Relaxed structures: MgCdZnO3

In MgCdZnO3, a fraction x of the Zn atoms was replaced by Ca. Every composition used one cell of 12 atoms with 2 of these sites, and the atoms and the lattice relaxed.

MgCdZnO3 (Cm), relaxed in r2SCAN:
{"group": "Cm", "cell": {"a": 12.301, "b": 3.344, "c": 7.886, "beta": 103.37}, "sites": [["Cd", "2a", 0.2777, 0.5, 0.5666], ["Cd", "2a", 0.3948, 0, 0.2658], ["Mg", "2a", 0.0569, 0, 0.6206], ["Mg", "2a", 0.1121, 0, 0.2152], ["O", "2a", 0.0041, 0, 0.3651], ["O", "2a", 0.0919, 0.5, 0.0729], ["O", "2a", 0.1381, 0.5, 0.6948], ["O", "2a", 0.2536, 0, 0.3859], ["O", "2a", 0.3082, 0, 0.9876], ["O", "2a", 0.4389, 0.5, 0.7537], ["Zn", "2a", 0.2154, 0.5, 0.9417], ["Zn", "2a", 0.4478, 0, 0.8909]]}

MgCdZnO3 (Cm), relaxed in PBEsol:
{"group": "Cm", "cell": {"a": 12.269, "b": 3.346, "c": 7.89, "beta": 103.56}, "sites": [["Cd", "2a", 0.2776, 0.5, 0.5663], ["Cd", "2a", 0.3945, 0, 0.2666], ["Mg", "2a", 0.0568, 0, 0.6206], ["Mg", "2a", 0.1118, 0, 0.2139], ["O", "2a", 0.0037, 0, 0.3642], ["O", "2a", 0.0923, 0.5, 0.0714], ["O", "2a", 0.1388, 0.5, 0.6947], ["O", "2a", 0.2539, 0, 0.3871], ["O", "2a", 0.3084, 0, 0.9888], ["O", "2a", 0.4384, 0.5, 0.7544], ["Zn", "2a", 0.2159, 0.5, 0.9417], ["Zn", "2a", 0.4472, 0, 0.8911]]}

MgCdCaO3 (C2/m), relaxed in PBEsol:
{"group": "C2/m", "cell": {"a": 11.377, "b": 3.748, "c": 7.919, "beta": 91.27}, "sites": [["Ca", "4i", 0.1367, 0.5, 0.9768], ["Cd", "4i", 0.192, 0.5, 0.3665], ["Mg", "4i", 0.0302, 0, 0.6878], ["O", "4i", 0.018, 0.5, 0.2082], ["O", "4i", 0.124, 0, 0.4754], ["O", "4i", 0.1892, 0, 0.8515]]}
